Relaxed structures: PtAl2

In PtAl2, one Al atom in 16 was replaced by Si, Ge or Sn. All runs used one cell of 24 atoms, in which the atoms and the lattice relaxed.

Si substituting for Al in PtAl2 (Fm-3m), 1 in 16, relaxed in PBEsol (VASP):
{"group": "F-43m", "cell": {"a": 11.765}, "sites": [["Al", "4b", 0, 0, 0.5], ["Al", "4c", 0.25, 0.25, 0.25], ["Al", "4d", 0.25, 0.25, 0.75], ["Al", "24f", 0, 0, 0.2505], ["Al", "24g", 0.0015, 0.25, 0.25], ["Pt", "16e", 0.1223, 0.1223, 0.1223], ["Pt", "16e", 0.1251, 0.1251, 0.6251], ["Si", "4a", 0, 0, 0]]}

Ge substituting for Al in PtAl2 (Fm-3m), 1 in 16, relaxed in PBEsol (VASP):
{"group": "F-43m", "cell": {"a": 11.792}, "sites": [["Al", "4b", 0, 0, 0.5], ["Al", "4c", 0.25, 0.25, 0.25], ["Al", "4d", 0.25, 0.25, 0.75], ["Al", "24f", 0, 0, 0.2512], ["Al", "24g", 0.0009, 0.25, 0.25], ["Ge", "4a", 0, 0, 0], ["Pt", "16e", 0.1248, 0.1248, 0.1248], ["Pt", "16e", 0.1252, 0.1252, 0.6252]]}

Sn substituting for Al in PtAl2 (Fm-3m), 1 in 16, relaxed in PBEsol (VASP):
{"group": "F-43m", "cell": {"a": 11.86}, "sites": [["Al", "4b", 0, 0, 0.5], ["Al", "4c", 0.25, 0.25, 0.25], ["Al", "4d", 0.25, 0.25, 0.75], ["Al", "24f", 0, 0, 0.2537], ["Al", "24g", 0, 0.25, 0.25], ["Pt", "16e", 0.1253, 0.1253, 0.6253], ["Pt", "16e", 0.1281, 0.1281, 0.1281], ["Sn", "4a", 0, 0, 0]]}
